Relaxed structures: HfZrTiN3

Films of HfZrTiN3 with (010) faces were cut to different thicknesses. Each has the bulk's composition, and bare surfaces. Indices refer to the conventional cell of the ordered crystal (Imm2). The in-plane lattice was held at the bulk's, and all atoms relaxed.

The (010) surface of HfZrTiN3 (Imm2), 4.4 Å film, relaxed in PBEsol (VASP):
12
Lattice="3.1367 0 0 0 9.3986 0 0 0 15.2186" pbc="T T F"
N 0 0.051 6.374
Hf 1.568 1.602 6.541
N 0 3.179 6.514
N 0 6.166 6.547
Zr 1.568 7.809 6.508
Ti 1.568 4.688 6.724
Ti 0 9.387 8.495
N 1.568 1.467 8.672
Zr 0 3.11 8.711
Hf 0 6.302 8.677
N 1.568 7.879 8.705
N 1.568 4.751 8.844

The (010) surface of HfZrTiN3 (Imm2), 6.7 Å film, relaxed in PBEsol (VASP):
18
Lattice="3.1367 0 0 0 9.3986 0 0 0 17.4372" pbc="T T F"
N 0 0.048 6.421
N 0 3.156 6.417
N 0 6.185 6.457
Hf 1.568 1.59 6.617
Zr 1.568 7.818 6.593
Ti 1.568 4.697 6.698
N 1.568 1.495 8.719
Zr 0 3.159 8.719
N 1.568 4.746 8.719
Hf 0 6.264 8.719
N 1.568 7.858 8.719
Ti 0 9.379 8.719
Ti 1.568 4.697 10.739
Hf 1.568 1.59 10.82
Zr 1.568 7.818 10.844
N 0 0.048 11.016
N 0 3.156 11.02
N 0 6.185 10.98

The (010) surface of HfZrTiN3 (Imm2), 8.9 Å film, relaxed in PBEsol (VASP):
24
Lattice="3.1367 0 0 0 9.3986 0 0 0 19.6558" pbc="T T F"
N 0 0.046 6.44
N 0 3.162 6.476
N 0 6.173 6.495
Hf 1.568 1.597 6.599
Zr 1.568 7.8 6.55
Ti 1.568 4.699 6.727
N 1.568 7.865 8.639
N 1.568 1.49 8.664
Zr 0 3.163 8.78
N 1.568 4.75 8.765
Hf 0 6.261 8.753
Ti 0 9.384 8.753
N 0 0.051 10.891
Hf 1.568 1.562 10.903
Ti 1.568 4.685 10.903
Zr 1.568 7.862 10.876
N 0 3.166 11.017
N 0 6.189 10.991
Ti 0 0 12.929
Zr 0 3.101 13.106
Hf 0 6.297 13.057
N 1.568 1.474 13.161
N 1.568 4.746 13.216
N 1.568 7.861 13.179
